Crystal record: Li2ZnBr2I2 (P1)

This crystal was derived from Ag2HgBr2I2 (P1) by replacing Hg by Zn, then replacing Ag by Li.

Method
Structure relaxed by PBEsol in our DFT code. Relaxed separately: the hybrid HSE06 (our DFT code) and the machine-learned potential PET-MAD-S 1.6.

Computing times, on virtual CPUs of a shared AMD EPYC server
Method | k-points | One run
PBEsol (our DFT code) | 5×5×4 | 49 s on 1 CPU
r2SCAN (our DFT code) | 5×5×4 | 39 s on 1 CPU
MVS (VASP) | 5×5×4 | not given
RS-DDH (VASP) | 3×3×2 | not given
HSE06 (our DFT code) | 3×3×2 | 80 s on 1 CPU
PET-MAD-S 1.6 | n/a | under 1 s on 1 CPU
One run is the wall time to compute the 7-atom cell from scratch, at fixed geometry with those k-points, plus any analysis of its bands, orbitals and charges, which differs between methods. One run of RS-DDH (VASP) leaves out the run for its permittivity. Semilocal runs correct the energies, forces and stresses of HSE06 (our DFT code) for a coarse k-mesh, and a single run's time leaves them out.

Spin-orbit coupling is left out of the properties listed below, though the crystal holds I. The formation energy's elemental references include the Br2 molecule and the I2 molecule. The HSE06 k-mesh is coarse, which can put its gap about 0.05 eV off.

Structure
The crystal is triclinic (P1). Its primitive cell in POSCAR format:
Li2ZnBr2I2
1.0
5.8394 -0.0088 0.0117
-0.0213 5.9617 -0.0092
-2.8277 -2.8666 6.0353
Br Li I Zn
2 2 2 1
Direct
0.3793 0.867 0.2349
0.6217 0.6295 0.7617
0.9956 0.9815 0.0025
0.2808 0.7556 0.4997
0.1103 0.1472 0.7363
0.8555 0.3876 0.2611
0.4926 0.5114 0.9967

Li has 2 Br at 2.51 to 2.52 and 2 I at 2.75 to 2.77 Å; Zn has 2 Br at 2.43 and 2 I at 2.59 Å.

Properties
Property | PBEsol | HSE06 | PET-MAD-S 1.6
Band gap (eV) | 3.38 | 4.55 | n/a
Formation energy (eV/atom) | −1.236 | −1.312 | −1.393
Volume per atom (Å³) | 30.02 | 31.92 | 30.91
Mean static permittivity | 5.5 | n/a | n/a
Bulk modulus (GPa) | 13 | 12 | 14
Harmonic-mean electron mass (m_e) | 0.364 | 0.390 | n/a

In PBEsol the gap is direct; the valence edge is mainly I p.

Stability
At 0 K, PBEsol finds no imaginary vibration at the zone centre.